Relaxed structures: MgGa2GeN4

In MgGa2GeN4, a fraction x of the Ga atoms was replaced by Al. Every composition used one cell of 16 atoms with 4 of these sites, and the atoms and the lattice relaxed.

MgGa2GeN4 (Amm2), relaxed in r2SCAN (VASP):
{"group": "Amm2", "cell": {"a": 3.193, "b": 6.458, "c": 9.061}, "sites": [["Ga", "4e", 0.5, 0.2337, 0.7683], ["Ge", "2a", 0, 0, 0.5246], ["Mg", "2a", 0, 0, 0.0155], ["N", "2b", 0.5, 0, 0.3967], ["N", "2b", 0.5, 0, 0.8882], ["N", "4d", 0, 0.2374, 0.6409]]}

MgGa2GeN4 (Amm2), relaxed in PBEsol (VASP):
{"group": "Amm2", "cell": {"a": 3.191, "b": 6.458, "c": 9.054}, "sites": [["Ga", "4e", 0.5, 0.2334, 0.7682], ["Ge", "2a", 0, 0, 0.5245], ["Mg", "2a", 0, 0, 0.0159], ["N", "2b", 0.5, 0, 0.3962], ["N", "2b", 0.5, 0, 0.8879], ["N", "4d", 0, 0.2373, 0.6412]]}

MgGa2GeN4 (Amm2), relaxed in LDA (Quantum ESPRESSO):
{"group": "Amm2", "cell": {"a": 3.163, "b": 6.401, "c": 8.97}, "sites": [["Ga", "4e", 0.5, 0.2344, 0.7683], ["Ge", "2a", 0, 0, 0.5242], ["Mg", "2a", 0, 0, 0.016], ["N", "2b", 0.5, 0, 0.396], ["N", "2b", 0.5, 0, 0.888], ["N", "4d", 0, 0.2374, 0.6412]]}

Mg2AlGa3Ge2N8 (Cm), relaxed in PBEsol (VASP):
{"group": "Cm", "cell": {"a": 11.077, "b": 6.357, "c": 6.431, "beta": 125.38}, "sites": [["Al", "2a", 0.4998, 0.5, 0.5316], ["Ga", "2a", 0.0003, 0.5, 0.003], ["Ga", "2a", 0.0006, 0, 0.0002], ["Ga", "2a", 0.0007, 0.5, 0.5356], ["Ge", "4b", 0.2571, 0.2503, 0.5251], ["Mg", "4b", 0.2472, 0.2484, 0.016], ["N", "2a", 0.1161, 0, 0.8767], ["N", "2a", 0.1202, 0.5, 0.8892], ["N", "2a", 0.1268, 0, 0.3985], ["N", "2a", 0.1284, 0.5, 0.397], ["N", "4b", 0.3733, 0.25, 0.8796], ["N", "4b", 0.3759, 0.255, 0.4066]]}

MgAlGaGeN4 (Ima2), relaxed in r2SCAN (VASP):
{"group": "Ima2", "cell": {"a": 6.33, "b": 6.396, "c": 9.004}, "sites": [["Al", "4b", 0.25, 0.2375, 0.2504], ["Ga", "4b", 0.25, 0.7314, 0.7489], ["Ge", "4a", 0, 0, 0.4924], ["Mg", "4a", 0, 0, 0.0037], ["N", "4b", 0.25, 0.0036, 0.623], ["N", "4b", 0.25, 0.0094, 0.1335], ["N", "8c", 0.0057, 0.2382, 0.374]]}

MgAlGaGeN4 (Ima2), relaxed in PBEsol (VASP):
{"group": "Ima2", "cell": {"a": 6.332, "b": 6.403, "c": 9.011}, "sites": [["Al", "4b", 0.25, 0.7376, 0.2503], ["Ga", "4b", 0.25, 0.2313, 0.749], ["Ge", "4a", 0, 0, 0.9924], ["Mg", "4a", 0, 0, 0.5035], ["N", "4b", 0.25, 0.5031, 0.623], ["N", "4b", 0.25, 0.5085, 0.1336], ["N", "8c", 0.005, 0.7382, 0.374]]}

MgAlGaGeN4 (Ima2), relaxed in LDA (Quantum ESPRESSO):
{"group": "Ima2", "cell": {"a": 6.28, "b": 6.349, "c": 8.934}, "sites": [["Al", "4b", 0.25, 0.2383, 0.2503], ["Ga", "4b", 0.25, 0.7322, 0.7489], ["Ge", "4a", 0, 0, 0.4927], ["Mg", "4a", 0, 0, 0.0034], ["N", "4b", 0.25, 0.0029, 0.623], ["N", "4b", 0.25, 0.0085, 0.1335], ["N", "8c", 0.0048, 0.2384, 0.3741]]}

Mg2Al3GaGe2N8 (Cm), relaxed in PBEsol (VASP):
{"group": "Cm", "cell": {"a": 11.002, "b": 6.314, "c": 6.382, "beta": 125.34}, "sites": [["Al", "2a", 0.0001, 0, 0.0041], ["Al", "2a", 0.0004, 0, 0.5342], ["Al", "2a", 0.4999, 0, 0.5306], ["Ga", "2a", 0.001, 0.5, 0.0019], ["Ge", "4b", 0.2583, 0.2503, 0.5265], ["Mg", "4b", 0.2456, 0.2486, 0.0144], ["N", "2a", 0.1123, 0, 0.8813], ["N", "2a", 0.1164, 0.5, 0.8769], ["N", "2a", 0.1254, 0, 0.3939], ["N", "2a", 0.1272, 0.5, 0.3989], ["N", "4b", 0.376, 0.2549, 0.8834], ["N", "4b", 0.3786, 0.2499, 0.4081]]}

MgAl2GeN4 (Amm2), relaxed in r2SCAN (VASP):
{"group": "Amm2", "cell": {"a": 3.143, "b": 6.344, "c": 8.925}, "sites": [["Al", "4e", 0.5, 0.2356, 0.7682], ["Ge", "2a", 0, 0, 0.5268], ["Mg", "2a", 0, 0, 0.0126], ["N", "2b", 0.5, 0, 0.3933], ["N", "2b", 0.5, 0, 0.88], ["N", "4d", 0, 0.2397, 0.647]]}

MgAl2GeN4 (Amm2), relaxed in PBEsol (VASP):
{"group": "Amm2", "cell": {"a": 3.148, "b": 6.36, "c": 8.937}, "sites": [["Al", "4e", 0.5, 0.2357, 0.7683], ["Ge", "2a", 0, 0, 0.527], ["Mg", "2a", 0, 0, 0.0127], ["N", "2b", 0.5, 0, 0.3935], ["N", "2b", 0.5, 0, 0.8802], ["N", "4d", 0, 0.2396, 0.6466]]}

MgAl2GeN4 (Amm2), relaxed in LDA (Quantum ESPRESSO):
{"group": "Amm2", "cell": {"a": 3.123, "b": 6.308, "c": 8.865}, "sites": [["Al", "4e", 0.5, 0.2364, 0.7683], ["Ge", "2a", 0, 0, 0.5266], ["Mg", "2a", 0, 0, 0.0129], ["N", "2b", 0.5, 0, 0.3936], ["N", "2b", 0.5, 0, 0.8805], ["N", "4d", 0, 0.2397, 0.6465]]}
